Mo2CoNiSi2 (R-3m)

The starting structure is that of NiSi2 (Fm-3m), with half of the Ni replaced by Co and half of the Si replaced by Mo in one ordered arrangement.

How was it computed?
GPAW relaxed the cell in PBEsol, with GPAW's PBE PAW data sets, plane waves to 650 eV, Gaussian smearing of 0.1 eV. A copy was also relaxed with the machine-learned potential PET-OMat-S.

Computing times, on virtual CPUs of a shared server
Method | k-points | One run
PBEsol (GPAW) | 11×11×11 | 4.7 min on 8 CPUs
PET-OMat-S | n/a | under 1 s on 1 CPU
One run is the wall time to compute the 6-atom cell from scratch, at fixed geometry with those k-points, plus any analysis of its bands, orbitals and charges, which differs between methods.

A machine-learned potential finds that this structure, once disturbed, distorts and gains at least 6 meV per atom. The density of states is a broadened average over interpolated bands, and can be 20% or more from the value at the Fermi level itself. The properties listed below are for a state with no moment on Co or Ni. The k-mesh alone can make changes of about 3% in the density of states, so its trend here is hardly resolved.

Where are the atoms?
data_Mo2CoNiSi2
_symmetry_space_group_name_H-M 'R-3m'
_symmetry_Int_Tables_number 166
_cell_length_a 3.976
_cell_length_b 3.976
_cell_length_c 18.737
_cell_angle_alpha 90
_cell_angle_beta 90
_cell_angle_gamma 120
loop_
_atom_site_label
_atom_site_fract_x
_atom_site_fract_y
_atom_site_fract_z
Si1 0 0 0.3737
Co1 0 0 0
Ni1 0 0 0.5
Mo1 0 0 0.1271

What is known of its stability?
At 0 K, PET-OMat-S finds it unstable, with imaginary vibration in a supercell of 48 atoms (down to 59i cm⁻¹). In PBEsol it is unstable against its elements.

What does the calculation predict?
Formation energy (eV/atom): PBEsol gives 0.035, PET-OMat-S gives 0.088
Volume per atom (Å³): PBEsol gives 14.25, PET-OMat-S gives 14.66
Bulk modulus (GPa): PET-OMat-S gives 179
Density of states at E_F (states/eV per atom): PBEsol gives 0.67

It has no band gap in PBEsol, and the states at the Fermi level are mainly Mo d and Ni d.